Computed properties of Co7Ge3Si (P-6m2)

This crystal was derived from Ni7Ge3Si (P-6m2; itself made from Ni7Ge4 by substitution) by replacing Ni by Co.

We optimised the atoms and lattice with plane-wave PBEsol, keeping the symmetry. For comparison we relaxed it with the hybrid HSE06 and the machine-learned potential SevenNet-l3i5.

Computing times, on virtual CPUs of a shared Intel Xeon server
Method | k-points | One run
PBEsol | 10×10×3 | 3.8 min on 2 CPUs
r2SCAN | 10×10×3 | 2.2 min on 2 CPUs
HSE06 | 10×10×3 | 2.8 min on 16 CPUs
SevenNet-l3i5 | n/a | 2.2 s on 1 CPU
One run is the wall time to compute the 11-atom cell from scratch, at fixed geometry with those k-points, plus any analysis of its bands, orbitals and charges, which differs between methods.

A machine-learned potential finds that this structure, once disturbed, distorts and gains at least 28 meV per atom. HSE06 tends to make a metal's bands too wide and its moments too large, so a GGA is often nearer to measurement. Bulk Co7Ge3Si was computed with parallel spins. At its relaxed geometry under PBEsol, one antiparallel start ends within 15 meV per magnetic atom, so the true order is left open.

The crystal is hexagonal (P-6m2). Its primitive cell in fractional coordinates:
a, b, c = 3.891, 3.891, 9.669 Å; α, β, γ = 90°, 90°, 120°
Si 0 0 0.5
Co 0.6667 0.3333 0.3767
Co 0.6667 0.3333 0.8796
Co 0.6667 0.3333 0.1204
Co 0.6667 0.3333 0.6233
Co 0.3333 0.6667 0.5
Co 0 0 0.2492
Co 0 0 0.7508
Ge 0.3333 0.6667 0.2465
Ge 0.3333 0.6667 0.7535
Ge 0 0 0

Formation energy (eV/atom): PBEsol gives −0.238, SevenNet-l3i5 gives −0.218
Spin moment per atom (μB): PBEsol gives 0.24, HSE06 gives 0.91
Volume per atom (Å³): PBEsol gives 11.53, SevenNet-l3i5 gives 12.05
Bulk modulus (GPa): SevenNet-l3i5 gives 168

It has no band gap in PBEsol, and the states at the Fermi level are mainly Co d. It has none in HSE06 either.

At 0 K, SevenNet-l3i5 finds it unstable, with imaginary vibration at the zone centre (down to 32i cm⁻¹).